Relaxed structures: Ba2SrTi3O9

Biaxial strain was applied to Ba2SrTi3O9 in the (001) plane. Positive strain is tensile. The atoms and the rest of the lattice relaxed, so that the only stress is the imposed one.

Ba2SrTi3O9 (Cm), +0.75% biaxial strain in the (001) plane, relaxed in PBEsol (GPAW):
{"group": "Cm", "cell": {"a": 5.664, "b": 16.94, "c": 3.927, "beta": 90.03}, "sites": [["Ba", "4b", 0.4995, 0.1669, 0.9949], ["O", "2a", 0.018, 0.5, 0.9926], ["O", "4b", 0.0136, 0.1635, 0.9929], ["O", "4b", 0.261, 0.0811, 0.4931], ["O", "4b", 0.2654, 0.2522, 0.4935], ["O", "4b", 0.2686, 0.418, 0.4931], ["Sr", "2a", 0.4895, 0.5, 0.9959], ["Ti", "2a", 0.4859, 0, 0.4969], ["Ti", "4b", 0.4884, 0.3354, 0.4964]]}

Ba2SrTi3O9 (Cm), +1.5% biaxial strain in the (001) plane, relaxed in PBEsol (GPAW):
{"group": "Cm", "cell": {"a": 5.707, "b": 17.066, "c": 3.91, "beta": 90.02}, "sites": [["Ba", "4b", 0.0019, 0.333, 0.0054], ["O", "2a", 0.4794, 0, 0.0066], ["O", "4b", 0.23, 0.0823, 0.5063], ["O", "4b", 0.2327, 0.2471, 0.5061], ["O", "4b", 0.2379, 0.4193, 0.5063], ["O", "4b", 0.484, 0.3364, 0.0065], ["Sr", "2a", 0.0141, 0, 0.0049], ["Ti", "2a", 0.0177, 0.5, 0.5046], ["Ti", "4b", 0.0145, 0.1644, 0.5046]]}

Ba2SrTi3O9 (Cm), +2.25% biaxial strain in the (001) plane, relaxed in PBEsol (GPAW):
{"group": "Amm2", "cell": {"a": 3.89, "b": 17.192, "c": 5.749}, "sites": [["Ba", "4d", 0, 0.1671, 0.4966], ["O", "2a", 0, 0, 0.5232], ["O", "4d", 0, 0.1636, 0.0185], ["O", "4e", 0.5, 0.0802, 0.2629], ["O", "4e", 0.5, 0.0826, 0.7711], ["O", "4e", 0.5, 0.2464, 0.769], ["Sr", "2a", 0, 0, 0.9824], ["Ti", "2b", 0.5, 0, 0.4789], ["Ti", "4e", 0.5, 0.1641, 0.983]]}

Ba2SrTi3O9 (Cm), +2.25% biaxial strain in the (001) plane, other dimensions held, relaxed in PBEsol (GPAW):
{"group": "Cm", "cell": {"a": 5.749, "b": 17.192, "c": 3.955, "beta": 90.1}, "sites": [["Ba", "4b", 0.0035, 0.3328, 0.0045], ["O", "2a", 0.479, 0, 0.0088], ["O", "4b", 0.2282, 0.0825, 0.5075], ["O", "4b", 0.2298, 0.2464, 0.5069], ["O", "4b", 0.2354, 0.4194, 0.5076], ["O", "4b", 0.4837, 0.3367, 0.0083], ["Sr", "2a", 0.0185, 0, 0.0027], ["Ti", "2a", 0.0208, 0.5, 0.5016], ["Ti", "4b", 0.017, 0.164, 0.502]]}
